LaAlTiO5 (C2/c)

This crystal was built from LaAlGeO5 (C2/c) by replacing Ge by Si, then replacing Si by Ti.

Method
r2SCAN: meta-GGA DFT (VASP), gave the structure
HSE06: hybrid DFT (Quantum ESPRESSO), at the r2SCAN geometry
PBEsol: plane-wave DFT (VASP), relaxed for itself

Computing times, on virtual CPUs of a shared Intel Xeon server
Method | k-points | One run
r2SCAN (VASP) | 5×5×4 | not given
PBEsol (VASP) | 5×5×4 | not given
HSE06 (Quantum ESPRESSO) | 3×3×2 | 14 min on 16 CPUs
DD-r2SCANH (VASP) | 3×3×2 | not given
One run is the wall time to compute the 16-atom cell from scratch, at fixed geometry with those k-points, plus any analysis of its bands, orbitals and charges, which differs between methods. One run of DD-r2SCANH (VASP) leaves out the run for its permittivity.

The HSE06 k-mesh misses a band edge, which was reached by a step of 0.08 eV along the r2SCAN bands. Optical values are for the mean permittivity over polarisations, from direct transitions, broadened by 0.1 eV or more, and lack excitons, local fields and phonons. They have a k-mesh of their own (8×8×6), which can leave them a few per cent off. For HSE06 they come from the transitions of r2SCAN, all moved by the difference between the direct gaps, which can jump by a few tenths of an eV where that gap changes its k-point or its bands. The onset of absorption is not the band gap. In tests on known crystals, it was typically 23% too low in PBEsol and 8% too low in r2SCAN, but 9% too high with the hybrid HSE06. In tests on transparent crystals, the index at 589 nm was typically 11% too high in PBEsol and 6% too high in r2SCAN, and 3 or 4% off with the hybrid HSE06.

Properties
Property | r2SCAN | HSE06 | PBEsol
Band gap (eV) | 3.90 | 5.13 | 3.47
Formation energy (eV/atom) | −3.487 | n/a | −3.265
Volume per atom (Å³) | 12.51 | n/a | 12.40
Onset of strong absorption (10 per μm), in eV | 4.82 | 5.99 | 4.36
Reflectance at 589 nm (%) | 12.6 | 10.8 | 14.6

In r2SCAN the gap is indirect; the valence edge is mainly O p; the conduction edge is mainly Ti d.

Stability
At 0 K, the machine-learned potential MACE-MPA-0 finds it unstable against strain.

Structure
The crystal is monoclinic (C2/c). Its primitive cell in POSCAR format:
LaAlTiO5
1.0
3.4084 -4.4885 -0.0485
3.4084 4.4885 -0.0485
-2.6419 0 6.5769
O Al Ti La
10 2 2 2
Direct
0.9395 0.0605 0.75
0.0605 0.9395 0.25
0.9059 0.3041 0.0953
0.0941 0.6959 0.9047
0.6959 0.0941 0.4047
0.3041 0.9059 0.5953
0.7605 0.6316 0.4197
0.2395 0.3684 0.5803
0.3684 0.2395 0.0803
0.6316 0.7605 0.9197
0 0 0.5
0 0 0
0.312 0.688 0.75
0.688 0.312 0.25
0.6818 0.3182 0.75
0.3182 0.6818 0.25